Relaxed structures: Al2AsSb

In Al2AsSb, one Al atom in 14 (next to 3 As and 1 Sb) was replaced by Si, Zn or Cd. All runs used one cell of 28 atoms, in which the atoms and the lattice relaxed.

Si substituting for Al (next to 3 As and 1 Sb) in Al2AsSb (R3m), 1 in 14, relaxed in LDA (Quantum ESPRESSO):
{"group": "R3", "cell": {"a": 11.015, "c": 20.233}, "sites": [["Al", "3a", 0, 0, 0.5059], ["Al", "9b", 0.045, 0.237, 0.661], ["Al", "9b", 0.0478, 0.2388, 0.1709], ["Al", "9b", 0.1425, 0.7126, 0.995], ["Al", "9b", 0.1437, 0.7135, 0.5061], ["As", "3a", 0, 0, 0.626], ["As", "9b", 0.0459, 0.2357, 0.2917], ["As", "9b", 0.1431, 0.715, 0.6272], ["Sb", "3a", 0, 0, 0.1215], ["Sb", "9b", 0.0469, 0.2374, 0.7909], ["Sb", "9b", 0.1418, 0.7127, 0.1251], ["Si", "3a", 0, 0, 0.993]]}

Zn substituting for Al (next to 3 As and 1 Sb) in Al2AsSb (R3m), 1 in 14, relaxed in LDA (Quantum ESPRESSO):
{"group": "R3", "cell": {"a": 10.892, "c": 20.539}, "sites": [["Al", "3a", 0, 0, 0.5069], ["Al", "9b", 0.0461, 0.2346, 0.174], ["Al", "9b", 0.0505, 0.2396, 0.6609], ["Al", "9b", 0.14, 0.7129, 0.9937], ["Al", "9b", 0.1418, 0.715, 0.5082], ["As", "3a", 0, 0, 0.6256], ["As", "9b", 0.0461, 0.2382, 0.2926], ["As", "9b", 0.1441, 0.7139, 0.626], ["Sb", "3a", 0, 0, 0.1203], ["Sb", "9b", 0.0478, 0.2377, 0.79], ["Sb", "9b", 0.1435, 0.716, 0.1226], ["Zn", "3a", 0, 0, 0.9937]]}

Cd substituting for Al (next to 3 As and 1 Sb) in Al2AsSb (R3m), 1 in 14, relaxed in LDA (Quantum ESPRESSO):
{"group": "R3", "cell": {"a": 10.952, "c": 20.611}, "sites": [["Al", "3a", 0, 0, 0.5066], ["Al", "9b", 0.0467, 0.2375, 0.1749], ["Al", "9b", 0.0483, 0.2365, 0.6616], ["Al", "9b", 0.1403, 0.7163, 0.507], ["Al", "9b", 0.1403, 0.7099, 0.9931], ["As", "3a", 0, 0, 0.6254], ["As", "9b", 0.044, 0.2386, 0.2931], ["As", "9b", 0.134, 0.7172, 0.624], ["Cd", "3a", 0, 0, 0.9937], ["Sb", "3a", 0, 0, 0.1266], ["Sb", "9b", 0.0486, 0.2375, 0.7906], ["Sb", "9b", 0.1452, 0.7172, 0.1217]]}
